Pt3MoSe2Te6 (P3m1)

Pt3MoSe2Te6 was derived from W3MoSe2Te6 (P3m1) by replacing W by Pt.

Structure relaxed by r2SCAN+rVV10 in our DFT code. Also run on that structure: the hybrid HSE06 (our DFT code). Relaxed separately: rVV10 (our DFT code) and SCAN+rVV10 (VASP).

Computing times, on virtual CPUs of a shared AMD EPYC server
Method | k-points | One run
r2SCAN+rVV10 (our DFT code) | 10×10×1 | 86 s on 1 CPU
r2SCAN+rVV10 (VASP) | 10×10×1 | not given
rVV10 (our DFT code) | 10×10×1 | 50 s on 1 CPU
SCAN (VASP) | 10×10×1 | not given
SCAN+rVV10 (VASP) | 10×10×1 | not given
HSE06 (our DFT code) | 10×10×1 | 79 s on 8 CPUs
PBEsol+DMFT (w2dynamics) | 10×10×2 | not given
One run is the wall time to compute the 12-atom cell from scratch, at fixed geometry with those k-points, plus any analysis of its bands, orbitals and charges, which differs between methods. DMFT's k-points and times are for primitive cells, which can have fewer atoms, and one run covers its bands and all the iterations of its loop.

HSE06 tends to make a metal's bands too wide and its moments too large, so a GGA is often nearer to measurement. SCAN+rVV10 is the meta-GGA SCAN with nonlocal correlation for dispersion forces. The density of states is a broadened average over interpolated bands, and can be 20% or more from the value at the Fermi level itself.

Formation energy (eV/atom): r2SCAN+rVV10 gives −0.103, rVV10 gives −0.045, SCAN+rVV10 gives −0.145
Volume per atom (Å³): r2SCAN+rVV10 gives 24.71, rVV10 gives 25.90, SCAN+rVV10 gives 24.40
Density of states within 0.4 eV of E_F (states/eV per atom): r2SCAN+rVV10 gives 0.45, HSE06 gives 0.35, rVV10 gives 0.55, SCAN+rVV10 gives 0.43

It has no band gap in r2SCAN+rVV10, and the states at the Fermi level are mainly Te p and Pt d. It has none in HSE06 either. Dynamical mean-field theory (PBEsol+DMFT in w2dynamics; U = 3.2 eV and J = 0.53 eV on Mo d; a static U of 3 eV on Se p and 2 eV on Te p) describes the paramagnet at 600 K. Such results depend on U and J, and some true Mott insulators stay metals. The paramagnet is a Fermi liquid. It has a mass enhancement of 1.0 and no large unscreened d moment.

The crystal is trigonal (P3m1). Its primitive cell in extended XYZ format, in Å:
12
Lattice="3.2029 1.8492 0 -3.2029 1.8492 0 0 0 25.0315" pbc="T T T"
Se -1.068 1.849 11.335
Se -1.068 1.849 14.181
Mo -1.068 1.849 6.448
Te 0 0 4.709
Te 0 0 8.189
Te 0 0 16.921
Te 0 0 20.232
Te -1.068 1.849 1.368
Te -1.068 1.849 23.108
Pt 0 0 24.727
Pt 0 0 12.766
Pt -1.068 1.849 18.584